Relaxed structures: Ba2SrMg

In Ba2SrMg, a fraction x of the Ba atoms was replaced by Ca. Every composition used one cell of 12 atoms with 6 of these sites, and the atoms and the lattice relaxed.

Ba2SrMg (Cmmm), relaxed in r2SCAN (our DFT code):
{"group": "Cmmm", "cell": {"a": 6.263, "b": 6.265, "c": 10.59}, "sites": [["Ba", "4k", 0, 0, 0.3039], ["Mg", "2c", 0, 0.5, 0.5], ["Sr", "2b", 0, 0.5, 0]]}

Ba2SrMg (Cmmm), relaxed in PBEsol (our DFT code):
{"group": "Cmmm", "cell": {"a": 6.114, "b": 6.118, "c": 10.193}, "sites": [["Ba", "4k", 0, 0, 0.3001], ["Mg", "2c", 0, 0.5, 0.5], ["Sr", "2b", 0, 0.5, 0]]}

Ba2SrMg (Cmmm), relaxed in SG4 (VASP):
{"group": "Cmmm", "cell": {"a": 6.145, "b": 6.148, "c": 10.286}, "sites": [["Ba", "4k", 0, 0, 0.3011], ["Mg", "2c", 0, 0.5, 0.5], ["Sr", "2b", 0, 0.5, 0]]}

Ba2SrMg (Cmmm), relaxed in HSE06 (our DFT code):
{"group": "Cmmm", "cell": {"a": 6.295, "b": 6.299, "c": 10.547}, "sites": [["Ba", "4k", 0, 0, 0.3031], ["Mg", "2c", 0, 0.5, 0.5], ["Sr", "2b", 0, 0.5, 0]]}

Ba5CaSr3Mg3 (Cmm2), relaxed in PBEsol (our DFT code):
{"group": "Cmm2", "cell": {"a": 6.036, "b": 18.107, "c": 10.067}, "sites": [["Ba", "2a", 0, 0, 0.7017], ["Ba", "4e", 0, 0.3325, 0.6994], ["Ba", "4e", 0, 0.3342, 0.2975], ["Ca", "2a", 0, 0, 0.3055], ["Mg", "2b", 0, 0.5, 0.4882], ["Mg", "4e", 0, 0.1631, 0.491], ["Sr", "2b", 0, 0.5, 0.0141], ["Sr", "4e", 0, 0.1639, 0.0074]]}

Ba5CaSr3Mg3 (Cmm2), relaxed in SG4 (VASP):
{"group": "Cmm2", "cell": {"a": 6.061, "b": 18.19, "c": 10.17}, "sites": [["Ba", "2a", 0, 0, 0.7004], ["Ba", "4e", 0, 0.3325, 0.6985], ["Ba", "4e", 0, 0.3342, 0.2986], ["Ca", "2a", 0, 0, 0.3059], ["Mg", "2b", 0, 0.5, 0.4882], ["Mg", "4e", 0, 0.1631, 0.491], ["Sr", "2b", 0, 0.5, 0.0141], ["Sr", "4e", 0, 0.1639, 0.0075]]}

Ba2Ca4Sr3Mg3 (C2/m), relaxed in PBEsol (our DFT code):
{"group": "C2/m", "cell": {"a": 17.293, "b": 5.75, "c": 9.891, "beta": 90.29}, "sites": [["Ba", "4i", 0.1667, 0, 0.7077], ["Ca", "4i", 0.0024, 0.5, 0.3062], ["Ca", "4i", 0.1633, 0, 0.3032], ["Mg", "2c", 0, 0, 0.5], ["Mg", "4i", 0.165, 0.5, 0.4963], ["Sr", "2a", 0, 0, 0], ["Sr", "4i", 0.1634, 0.5, 0.0062]]}

Ba2Ca4Sr3Mg3 (C2/m), relaxed in SG4 (VASP):
{"group": "C2/m", "cell": {"a": 17.398, "b": 5.784, "c": 9.957, "beta": 90.33}, "sites": [["Ba", "4i", 0.1668, 0, 0.7065], ["Ca", "4i", 0.0025, 0.5, 0.3068], ["Ca", "4i", 0.1632, 0, 0.3034], ["Mg", "2c", 0, 0, 0.5], ["Mg", "4i", 0.165, 0.5, 0.4963], ["Sr", "2a", 0, 0, 0], ["Sr", "4i", 0.1634, 0.5, 0.0062]]}

Ba2Ca4Sr3Mg3 (C2/m), relaxed in HSE06 (our DFT code):
{"group": "C2/m", "cell": {"a": 17.755, "b": 5.893, "c": 10.184, "beta": 90.57}, "sites": [["Ba", "4i", 0.1675, 0, 0.7043], ["Ca", "4i", 0.0029, 0.5, 0.3087], ["Ca", "4i", 0.1623, 0, 0.3034], ["Mg", "2c", 0, 0, 0.5], ["Mg", "4i", 0.1646, 0.5, 0.4954], ["Sr", "2a", 0, 0, 0], ["Sr", "4i", 0.1628, 0.5, 0.007]]}

BaCa5Sr3Mg3 (Cmm2), relaxed in PBEsol (our DFT code):
{"group": "Cmm2", "cell": {"a": 5.706, "b": 17.119, "c": 9.756}, "sites": [["Ba", "2a", 0, 0, 0.7069], ["Ca", "2a", 0, 0, 0.2995], ["Ca", "4e", 0, 0.33, 0.6947], ["Ca", "4e", 0, 0.3332, 0.3031], ["Mg", "2b", 0, 0.5, 0.488], ["Mg", "4e", 0, 0.1682, 0.4913], ["Sr", "2b", 0, 0.5, 0.0126], ["Sr", "4e", 0, 0.1688, 0.0074]]}

BaCa5Sr3Mg3 (Cmm2), relaxed in SG4 (VASP):
{"group": "Cmm2", "cell": {"a": 5.738, "b": 17.214, "c": 9.826}, "sites": [["Ba", "2a", 0, 0, 0.7059], ["Ca", "2a", 0, 0, 0.2996], ["Ca", "4e", 0, 0.3298, 0.6944], ["Ca", "4e", 0, 0.3333, 0.3037], ["Mg", "2b", 0, 0.5, 0.488], ["Mg", "4e", 0, 0.1682, 0.4912], ["Sr", "2b", 0, 0.5, 0.0125], ["Sr", "4e", 0, 0.1689, 0.0077]]}

Ca2SrMg (Cmmm), relaxed in r2SCAN (our DFT code):
{"group": "Cmmm", "cell": {"a": 5.686, "b": 5.694, "c": 10.01}, "sites": [["Ca", "4k", 0, 0, 0.3044], ["Mg", "2c", 0, 0.5, 0.5], ["Sr", "2b", 0, 0.5, 0]]}

Ca2SrMg (Cmmm), relaxed in PBEsol (our DFT code):
{"group": "Cmmm", "cell": {"a": 5.594, "b": 5.603, "c": 9.795}, "sites": [["Ca", "4k", 0, 0, 0.3023], ["Mg", "2c", 0, 0.5, 0.5], ["Sr", "2b", 0, 0.5, 0]]}

Ca2SrMg (Cmmm), relaxed in SG4 (VASP):
{"group": "Cmmm", "cell": {"a": 5.637, "b": 5.644, "c": 9.822}, "sites": [["Ca", "4k", 0, 0, 0.3027], ["Mg", "2c", 0, 0.5, 0.5], ["Sr", "2b", 0, 0.5, 0]]}

Ca2SrMg (Cmmm), relaxed in HSE06 (our DFT code):
{"group": "Cmmm", "cell": {"a": 5.764, "b": 5.768, "c": 9.887}, "sites": [["Ca", "4k", 0, 0, 0.3032], ["Mg", "2c", 0, 0.5, 0.5], ["Sr", "2b", 0, 0.5, 0]]}
